Relaxed structures: HfZrCN

One point defect at a time was put into HfZrCN: C vacancy (next to 5 Hf and 1 Zr); Hf vacancy (next to 4 C and 2 N). The perfect cell has 48 atoms. Its lattice was held, and the atoms relaxed.

A neutral C vacancy (next to 5 Hf and 1 Zr) in HfZrCN (P4mm), 48-atom cell, relaxed in r2SCAN:
{"group": "I4mm", "cell": {"a": 6.527, "c": 27.717}, "sites": [["C", "2a", 0, 0, 0.4177], ["C", "2a", 0, 0, 0.584], ["C", "2a", 0, 0, 0.9188], ["C", "4b", 0, 0.5, 0.0842], ["C", "4b", 0, 0.5, 0.4177], ["C", "8c", 0.2498, 0.2498, 0.8324], ["Hf", "2a", 0, 0, 0.1671], ["Hf", "2a", 0, 0, 0.6664], ["Hf", "4b", 0, 0.5, 0.1646], ["Hf", "8c", 0.2423, 0.2423, 0.5837], ["Hf", "8c", 0.249, 0.249, 0.4169], ["N", "2a", 0, 0, 0.2469], ["N", "2a", 0, 0, 0.7482], ["N", "4b", 0, 0.5, 0.2475], ["N", "8c", 0.2483, 0.2483, 0.0009], ["N", "8c", 0.2494, 0.2494, 0.1668], ["Zr", "2a", 0, 0, 0.3335], ["Zr", "2a", 0, 0, 0.5], ["Zr", "2a", 0, 0, 0.8336], ["Zr", "2a", 0, 0, 0.9977], ["Zr", "4b", 0, 0.5, 0.0012], ["Zr", "4b", 0, 0.5, 0.3341], ["Zr", "8c", 0.25, 0.25, 0.2501]]}

A neutral C vacancy (next to 5 Hf and 1 Zr) in HfZrCN (P4mm), 48-atom cell, relaxed in PBEsol:
{"group": "I4mm", "cell": {"a": 6.481, "c": 27.522}, "sites": [["C", "2a", 0, 0, 0.4175], ["C", "2a", 0, 0, 0.5839], ["C", "2a", 0, 0, 0.9186], ["C", "4b", 0, 0.5, 0.0842], ["C", "4b", 0, 0.5, 0.4175], ["C", "8c", 0.2498, 0.2498, 0.8325], ["Hf", "2a", 0, 0, 0.1679], ["Hf", "2a", 0, 0, 0.6667], ["Hf", "4b", 0, 0.5, 0.1649], ["Hf", "8c", 0.2425, 0.2425, 0.5836], ["Hf", "8c", 0.2491, 0.2491, 0.417], ["N", "2a", 0, 0, 0.2474], ["N", "2a", 0, 0, 0.7486], ["N", "4b", 0, 0.5, 0.248], ["N", "8c", 0.2482, 0.2482, 0.0008], ["N", "8c", 0.2491, 0.2491, 0.1665], ["Zr", "2a", 0, 0, 0.3332], ["Zr", "2a", 0, 0, 0.4999], ["Zr", "2a", 0, 0, 0.8334], ["Zr", "2a", 0, 0, 0.9978], ["Zr", "4b", 0, 0.5, 0.0011], ["Zr", "4b", 0, 0.5, 0.3339], ["Zr", "8c", 0.2499, 0.2499, 0.75]]}

A neutral Hf vacancy (next to 4 C and 2 N) in HfZrCN (P4mm), 48-atom cell, relaxed in r2SCAN:
{"group": "I4mm", "cell": {"a": 6.527, "c": 27.717}, "sites": [["C", "2a", 0, 0, 0.0819], ["C", "2a", 0, 0, 0.5834], ["C", "4b", 0, 0.5, 0.0824], ["C", "8c", 0.2424, 0.2424, 0.8349], ["C", "8c", 0.2497, 0.2497, 0.6681], ["Hf", "2a", 0, 0, 0.1662], ["Hf", "2a", 0, 0, 0.6687], ["Hf", "2a", 0, 0, 0.8325], ["Hf", "4b", 0, 0.5, 0.1678], ["Hf", "4b", 0, 0.5, 0.3328], ["Hf", "8c", 0.2446, 0.2446, 0.4126], ["N", "2a", 0, 0, 0.2466], ["N", "2a", 0, 0, 0.4209], ["N", "2a", 0, 0, 0.7514], ["N", "2a", 0, 0, 0.9168], ["N", "4b", 0, 0.5, 0.2521], ["N", "4b", 0, 0.5, 0.4157], ["N", "8c", 0.2496, 0.2496, 0.9972], ["Zr", "2a", 0, 0, 0.5013], ["Zr", "2a", 0, 0, 0.999], ["Zr", "4b", 0, 0.5, 0.0004], ["Zr", "8c", 0.244, 0.244, 0.2518], ["Zr", "8c", 0.2498, 0.2498, 0.5843]]}

A neutral Hf vacancy (next to 4 C and 2 N) in HfZrCN (P4mm), 48-atom cell, relaxed in PBEsol:
{"group": "I4mm", "cell": {"a": 6.481, "c": 27.522}, "sites": [["C", "2a", 0, 0, 0.082], ["C", "2a", 0, 0, 0.5835], ["C", "4b", 0, 0.5, 0.0825], ["C", "8c", 0.2433, 0.2433, 0.8346], ["C", "8c", 0.2497, 0.2497, 0.6679], ["Hf", "2a", 0, 0, 0.1661], ["Hf", "2a", 0, 0, 0.6686], ["Hf", "2a", 0, 0, 0.8327], ["Hf", "4b", 0, 0.5, 0.1678], ["Hf", "4b", 0, 0.5, 0.333], ["Hf", "8c", 0.2449, 0.2449, 0.4135], ["N", "2a", 0, 0, 0.2469], ["N", "2a", 0, 0, 0.4206], ["N", "2a", 0, 0, 0.7513], ["N", "2a", 0, 0, 0.9166], ["N", "4b", 0, 0.5, 0.2517], ["N", "4b", 0, 0.5, 0.4159], ["N", "8c", 0.2497, 0.2497, 0.9976], ["Zr", "2a", 0, 0, 0.5013], ["Zr", "2a", 0, 0, 0.9989], ["Zr", "4b", 0, 0.5, 0], ["Zr", "8c", 0.2444, 0.2444, 0.2516], ["Zr", "8c", 0.2498, 0.2498, 0.5838]]}
